Relaxed structures: GaAl2B5N8

In GaAl2B5N8, a fraction x of the Al atoms was replaced by In. Every composition used one cell of 16 atoms with 2 of these sites, and the atoms and the lattice relaxed.

GaAl2B5N8 (Pm), relaxed in r2SCAN:
{"group": "Pm", "cell": {"a": 4.578, "b": 2.768, "c": 9.708, "beta": 90.25}, "sites": [["Al", "1a", 0.4991, 0, 0.572], ["Al", "1b", 0.5019, 0.5, 0.8314], ["B", "1a", 0.0203, 0, 0.9172], ["B", "1a", 0.9956, 0, 0.4113], ["B", "1b", 0.0103, 0.5, 0.1737], ["B", "1b", 0.0189, 0.5, 0.6621], ["B", "1b", 0.4709, 0.5, 0.3319], ["Ga", "1a", 0.5079, 0, 0.094], ["N", "1a", 0.3476, 0, 0.9199], ["N", "1a", 0.3483, 0, 0.3999], ["N", "1a", 0.905, 0, 0.5796], ["N", "1a", 0.9171, 0, 0.0867], ["N", "1b", 0.3431, 0.5, 0.1911], ["N", "1b", 0.3478, 0.5, 0.6618], ["N", "1b", 0.8591, 0.5, 0.3339], ["N", "1b", 0.907, 0.5, 0.8334]]}

GaAlInB5N8 (Pm), relaxed in r2SCAN:
{"group": "Pm", "cell": {"a": 4.76, "b": 2.779, "c": 10.023, "beta": 90.46}, "sites": [["Al", "1a", 0.5029, 0, 0.5615], ["B", "1a", 0.0385, 0, 0.9187], ["B", "1a", 0.9879, 0, 0.4075], ["B", "1b", 0.004, 0.5, 0.1762], ["B", "1b", 0.0272, 0.5, 0.6497], ["B", "1b", 0.4329, 0.5, 0.3317], ["Ga", "1a", 0.5094, 0, 0.1056], ["In", "1b", 0.5267, 0.5, 0.8266], ["N", "1a", 0.335, 0, 0.3982], ["N", "1a", 0.3391, 0, 0.942], ["N", "1a", 0.8997, 0, 0.5782], ["N", "1a", 0.9077, 0, 0.0956], ["N", "1b", 0.3309, 0.5, 0.1945], ["N", "1b", 0.3397, 0.5, 0.6423], ["N", "1b", 0.8653, 0.5, 0.3364], ["N", "1b", 0.953, 0.5, 0.8353]]}

GaIn2B5N8 (Pm), relaxed in r2SCAN:
{"group": "Pm", "cell": {"a": 5.232, "b": 2.745, "c": 10.475, "beta": 99.68}, "sites": [["B", "1a", 0.0228, 0, 0.516], ["B", "1a", 0.1598, 0, 0.1273], ["B", "1b", 0.148, 0.5, 0.3278], ["B", "1b", 0.1631, 0.5, 0.6776], ["B", "1b", 0.8864, 0.5, 0.8551], ["Ga", "1a", 0.3998, 0, 0.9017], ["In", "1a", 0.5577, 0, 0.5122], ["In", "1b", 0.6533, 0.5, 0.2105], ["N", "1a", 0.0225, 0, 0.3731], ["N", "1a", 0.27, 0, 0.6279], ["N", "1a", 0.4034, 0, 0.0833], ["N", "1a", 0.7611, 0, 0.8671], ["N", "1b", 0.0485, 0.5, 0.1645], ["N", "1b", 0.16, 0.5, 0.8244], ["N", "1b", 0.4358, 0.5, 0.3608], ["N", "1b", 0.9078, 0.5, 0.5708]]}
